Relaxed structures: InAl3PAs3

Films of InAl3PAs3 with (11-20) faces were cut to different thicknesses. Each has the bulk's composition, and bare surfaces. Indices refer to the conventional cell of the ordered crystal (R3m). The in-plane lattice was held at the bulk's, and all atoms relaxed.

InAl3PAs3 (R3m), relaxed in HSE06:
{"group": "R3m", "cell": {"a": 4.058, "c": 39.713}, "sites": [["Al", "3a", 0, 0, 0.2506], ["Al", "3a", 0, 0, 0.5017], ["Al", "3a", 0, 0, 0.9994], ["As", "3a", 0, 0, 0.3125], ["As", "3a", 0, 0, 0.5636], ["As", "3a", 0, 0, 0.815], ["In", "3a", 0, 0, 0.7485], ["P", "3a", 0, 0, 0.0587]]}

InAl3PAs3 (R3m), relaxed in PBEsol:
{"group": "R3m", "cell": {"a": 4.051, "c": 39.617}, "sites": [["Al", "3a", 0, 0, 0.2506], ["Al", "3a", 0, 0, 0.5016], ["Al", "3a", 0, 0, 0.9994], ["As", "3a", 0, 0, 0.3126], ["As", "3a", 0, 0, 0.5636], ["As", "3a", 0, 0, 0.8149], ["In", "3a", 0, 0, 0.7486], ["P", "3a", 0, 0, 0.0588]]}

The (11-20) surface of InAl3PAs3 (R3m), 4.1 Å film, relaxed in HSE06:
16
Lattice="13.4434 0.0014 0 -1.2257 6.921 0 0 0 15.0253" pbc="T T F"
P 1.578 3.7 6.228
As 9.113 0.227 6.309
As 5.504 1.945 6.277
As 11.521 5.431 6.306
In 3.068 1.943 7.219
Al -0.534 3.643 7.201
Al 6.886 0.202 7.27
Al 9.292 5.407 7.261
Al 0.079 0.183 7.824
Al 9.905 1.946 7.764
Al 6.273 3.662 7.756
In 2.455 5.404 7.806
As 12.134 1.971 8.719
As 8.5 3.687 8.716
As 4.892 5.405 8.748
P 2.191 0.24 8.797

The (11-20) surface of InAl3PAs3 (R3m), 4.1 Å film, relaxed in PBEsol:
16
Lattice="13.4111 0 0 -1.2234 6.9083 0 0 0 15.0253" pbc="T T F"
P 1.573 3.684 6.222
As 9.089 0.222 6.291
As 5.487 1.942 6.262
As 11.49 5.406 6.285
In 3.066 1.943 7.239
Al -0.532 3.637 7.226
Al 6.872 0.215 7.287
Al 9.272 5.404 7.279
Al 9.883 1.949 7.747
Al 6.26 3.669 7.738
Al 0.08 0.183 7.8
In 2.455 5.397 7.787
As 12.101 1.952 8.74
As 8.477 3.676 8.735
P 2.184 0.23 8.804
As 4.876 5.396 8.764

The (11-20) surface of InAl3PAs3 (R3m), 4.1 Å film, relaxed in r2SCAN:
16
Lattice="13.442 0.0022 0 -1.2251 6.9178 0 0 0 15.0253" pbc="T T F"
P 1.577 3.697 6.22
As 9.112 0.229 6.321
As 5.504 1.937 6.285
As 11.522 5.437 6.316
In 3.068 1.942 7.224
Al -0.533 3.647 7.195
Al 6.884 0.195 7.268
Al 9.293 5.407 7.257
Al 0.079 0.188 7.831
Al 9.905 1.948 7.768
Al 6.272 3.654 7.757
In 2.455 5.401 7.802
As 12.134 1.978 8.71
As 8.499 3.688 8.705
As 4.891 5.396 8.741
P 2.19 0.238 8.805

The (11-20) surface of InAl3PAs3 (R3m), 6.1 Å film, relaxed in HSE06:
24
Lattice="13.4434 0.0014 0 -1.2257 6.921 0 0 0 17.0507" pbc="T T F"
P 1.666 3.907 6.221
As 9.216 0.437 6.318
As 5.625 2.17 6.293
As 11.613 5.639 6.311
In 3.07 1.905 6.772
Al 6.883 0.192 6.921
Al -0.542 3.662 6.886
Al 9.287 5.398 6.92
P 2.211 0.27 8.525
Al 9.708 1.513 8.525
As 12.152 1.991 8.525
Al 6.074 3.215 8.525
As 8.512 3.707 8.525
In 2.238 4.98 8.525
As 4.876 5.419 8.525
Al 12.099 6.702 8.525
Al 6.883 0.192 10.13
Al 9.287 5.398 10.131
Al -0.542 3.662 10.165
In 3.07 1.905 10.278
As 9.216 0.437 10.732
As 11.613 5.639 10.74
As 5.625 2.17 10.758
P 1.666 3.907 10.829

The (11-20) surface of InAl3PAs3 (R3m), 6.1 Å film, relaxed in PBEsol:
24
Lattice="13.4111 0 0 -1.2234 6.9083 0 0 0 17.0507" pbc="T T F"
P 1.669 3.912 6.213
As 9.197 0.443 6.306
As 5.614 2.174 6.282
As 11.591 5.639 6.297
In 3.065 1.909 6.792
Al 6.867 0.196 6.939
Al -0.537 3.662 6.904
Al 9.268 5.394 6.938
P 2.199 0.259 8.525
Al 9.675 1.488 8.525
As 12.119 1.973 8.525
Al 6.049 3.185 8.525
As 8.486 3.686 8.525
In 2.224 4.956 8.525
As 4.858 5.392 8.525
Al 12.058 6.666 8.525
Al 6.867 0.196 10.111
Al -0.537 3.662 10.147
Al 9.268 5.394 10.113
In 3.065 1.909 10.259
As 9.197 0.443 10.745
As 5.614 2.174 10.769
P 1.669 3.912 10.838
As 11.591 5.639 10.754

The (11-20) surface of InAl3PAs3 (R3m), 6.1 Å film, relaxed in r2SCAN:
24
Lattice="13.442 0.0022 0 -1.2251 6.9178 0 0 0 17.0507" pbc="T T F"
P 1.664 3.905 6.215
As 9.213 0.435 6.322
As 5.628 2.172 6.295
As 11.608 5.634 6.314
In 3.073 1.901 6.769
Al 6.883 0.194 6.915
Al -0.544 3.659 6.878
Al 9.284 5.395 6.913
P 2.209 0.265 8.525
Al 9.71 1.519 8.525
As 12.152 1.995 8.525
Al 6.075 3.22 8.525
As 8.512 3.711 8.525
In 2.241 4.971 8.525
As 4.879 5.422 8.525
Al 12.096 6.701 8.525
Al 6.883 0.194 10.136
Al 9.284 5.395 10.137
Al -0.544 3.659 10.173
In 3.073 1.901 10.282
As 9.213 0.435 10.728
As 11.608 5.634 10.737
As 5.628 2.172 10.756
P 1.664 3.905 10.835

The (11-20) surface of InAl3PAs3 (R3m), 8.1 Å film, relaxed in HSE06:
32
Lattice="13.4434 0.0014 0 -1.2257 6.921 0 0 0 19.076" pbc="T T F"
P 1.656 3.896 6.168
As 9.221 0.441 6.308
As 5.63 2.176 6.275
As 11.607 5.635 6.305
In 3.095 1.967 6.881
Al 6.919 0.261 7.038
Al -0.516 3.706 6.974
Al 9.31 5.457 7.044
In 2.297 5.069 8.346
Al 9.748 1.601 8.411
Al 6.104 3.309 8.41
Al 12.143 6.787 8.413
P 2.243 0.32 8.573
As 12.177 2.044 8.579
As 8.533 3.763 8.595
As 4.908 5.485 8.584
As 9.146 0.302 10.48
As 5.521 2.024 10.492
P 1.631 3.781 10.503
As 11.564 5.504 10.497
In 2.91 1.608 10.73
Al 12.756 3.327 10.663
Al 9.135 5.061 10.665
Al 5.491 6.77 10.666
Al 9.923 1.997 12.032
Al 6.306 3.722 12.038
Al 0.096 0.246 12.102
In 2.482 5.428 12.195
As 12.22 2.175 12.771
As 8.608 3.902 12.768
As 5.017 5.637 12.801
P 2.269 0.436 12.908

The (11-20) surface of InAl3PAs3 (R3m), 8.1 Å film, relaxed in PBEsol:
32
Lattice="13.4111 0 0 -1.2234 6.9083 0 0 0 19.076" pbc="T T F"
P 1.658 3.899 6.164
As 9.202 0.446 6.296
As 5.617 2.176 6.264
As 11.582 5.63 6.291
In 3.092 1.976 6.911
Al -0.51 3.71 7.002
Al 6.906 0.271 7.066
Al 9.292 5.458 7.073
In 2.289 5.054 8.349
Al 9.719 1.586 8.41
Al 6.081 3.289 8.407
Al 12.109 6.762 8.409
P 2.236 0.315 8.581
As 12.146 2.029 8.588
As 8.507 3.746 8.604
As 4.892 5.464 8.592
As 9.119 0.292 10.472
As 5.504 2.009 10.484
P 1.624 3.769 10.495
As 11.534 5.484 10.488
In 2.901 1.6 10.727
Al 12.72 3.307 10.667
Al 9.108 5.041 10.666
Al 5.469 6.744 10.669
Al 9.904 2.004 12.003
Al 6.294 3.726 12.009
Al 0.102 0.256 12.074
In 2.48 5.431 12.165
As 12.194 2.176 12.785
As 8.59 3.901 12.78
As 5.006 5.63 12.812
P 2.27 0.444 12.912

The (11-20) surface of InAl3PAs3 (R3m), 8.1 Å film, relaxed in r2SCAN:
32
Lattice="13.442 0.0022 0 -1.2251 6.9178 0 0 0 19.076" pbc="T T F"
P 1.656 3.895 6.16
As 9.22 0.442 6.315
As 5.632 2.178 6.282
As 11.605 5.634 6.313
In 3.096 1.964 6.878
Al 6.916 0.259 7.023
Al -0.518 3.702 6.961
Al 9.307 5.451 7.031
In 2.301 5.061 8.344
Al 9.748 1.604 8.415
Al 6.105 3.311 8.414
Al 12.14 6.787 8.418
P 2.242 0.316 8.573
As 12.176 2.047 8.571
As 8.534 3.765 8.589
As 4.911 5.486 8.576
As 9.146 0.306 10.487
As 5.524 2.027 10.5
P 1.629 3.775 10.503
As 11.563 5.506 10.505
In 2.913 1.602 10.732
Al 12.752 3.328 10.658
Al 9.135 5.063 10.661
Al 5.492 6.77 10.662
Al 9.919 1.992 12.045
Al 0.095 0.243 12.115
Al 6.304 3.718 12.053
In 2.483 5.423 12.198
As 12.218 2.175 12.763
As 8.607 3.901 12.761
As 5.019 5.637 12.794
P 2.268 0.436 12.916

The (11-20) surface of InAl3PAs3 (R3m), 10.1 Å film, relaxed in HSE06:
40
Lattice="13.4434 0.0014 0 -1.2257 6.921 0 0 0 21.1013" pbc="T T F"
P 1.672 3.941 6.177
As 9.241 0.479 6.339
As 5.655 2.22 6.299
As 11.62 5.666 6.321
In 3.11 1.999 6.822
Al 6.93 0.287 7.015
Al -0.506 3.729 6.952
Al 9.321 5.478 7.023
In 2.302 5.072 8.396
P 2.244 0.323 8.478
Al 9.754 1.615 8.469
As 12.182 2.054 8.541
Al 6.114 3.327 8.459
As 4.911 5.496 8.536
Al 12.142 6.798 8.451
As 8.539 3.772 8.553
As 9.171 0.362 10.551
In 2.939 1.62 10.551
As 5.553 2.088 10.551
Al 12.779 3.377 10.551
P 1.661 3.819 10.551
Al 9.148 5.102 10.551
As 11.585 5.562 10.551
Al 5.503 6.817 10.551
As 8.539 3.772 12.548
P 2.244 0.323 12.623
Al 9.754 1.615 12.633
As 12.182 2.054 12.56
Al 6.114 3.327 12.642
As 4.911 5.496 12.565
In 2.302 5.072 12.705
Al 12.142 6.798 12.65
Al 6.93 0.287 14.086
Al -0.506 3.729 14.15
Al 9.321 5.478 14.078
In 3.11 1.999 14.279
As 9.241 0.479 14.762
As 5.655 2.22 14.803
As 11.62 5.666 14.781
P 1.672 3.941 14.924

The (11-20) surface of InAl3PAs3 (R3m), 10.1 Å film, relaxed in PBEsol:
40
Lattice="13.4111 0 0 -1.2234 6.9083 0 0 0 21.1013" pbc="T T F"
P 1.676 3.948 6.177
As 9.222 0.487 6.331
As 5.643 2.223 6.292
As 11.6 5.666 6.311
In 3.107 2.01 6.855
Al 6.917 0.297 7.044
Al -0.497 3.735 6.979
Al 9.306 5.481 7.051
In 2.292 5.057 8.404
P 2.236 0.318 8.485
Al 9.725 1.6 8.471
As 12.15 2.041 8.544
Al 6.093 3.309 8.461
As 4.894 5.474 8.54
Al 12.107 6.774 8.454
As 8.514 3.756 8.555
As 9.145 0.355 10.551
In 2.933 1.613 10.551
As 5.538 2.077 10.551
Al 12.743 3.361 10.551
P 1.656 3.808 10.551
Al 9.121 5.085 10.551
As 11.555 5.545 10.551
Al 5.482 6.794 10.551
As 8.514 3.756 12.546
P 2.236 0.318 12.617
Al 9.725 1.6 12.631
As 12.15 2.041 12.557
Al 6.093 3.309 12.64
As 4.894 5.474 12.562
Al 12.107 6.774 12.648
In 2.292 5.057 12.697
Al 6.917 0.297 14.057
Al -0.497 3.735 14.123
Al 9.306 5.481 14.05
In 3.107 2.01 14.247
As 9.222 0.487 14.77
As 5.643 2.223 14.809
As 11.6 5.666 14.79
P 1.676 3.948 14.924

The (11-20) surface of InAl3PAs3 (R3m), 10.1 Å film, relaxed in r2SCAN:
40
Lattice="13.442 0.0022 0 -1.2251 6.9178 0 0 0 21.1013" pbc="T T F"
P 1.67 3.941 6.17
As 9.239 0.478 6.344
As 5.656 2.22 6.302
As 11.616 5.662 6.326
In 3.111 1.997 6.819
Al -0.507 3.726 6.943
Al 6.929 0.285 7.005
Al 9.317 5.472 7.014
In 2.305 5.066 8.394
P 2.241 0.32 8.477
Al 9.754 1.617 8.47
As 12.181 2.058 8.538
Al 6.115 3.329 8.46
As 4.915 5.497 8.534
Al 12.138 6.798 8.453
As 8.539 3.774 8.552
As 9.171 0.363 10.551
In 2.944 1.616 10.551
As 5.557 2.089 10.551
Al 12.775 3.377 10.551
P 1.66 3.815 10.551
Al 9.147 5.102 10.551
As 11.582 5.56 10.551
Al 5.504 6.816 10.551
As 8.539 3.774 12.55
P 2.241 0.32 12.624
Al 9.754 1.617 12.631
As 12.181 2.058 12.563
Al 6.115 3.329 12.641
As 4.915 5.497 12.568
Al 12.138 6.798 12.648
In 2.305 5.066 12.707
Al 6.929 0.285 14.096
Al 9.317 5.472 14.088
Al -0.507 3.726 14.159
In 3.111 1.997 14.282
As 9.239 0.478 14.757
As 5.656 2.22 14.799
As 11.616 5.662 14.775
P 1.67 3.941 14.931
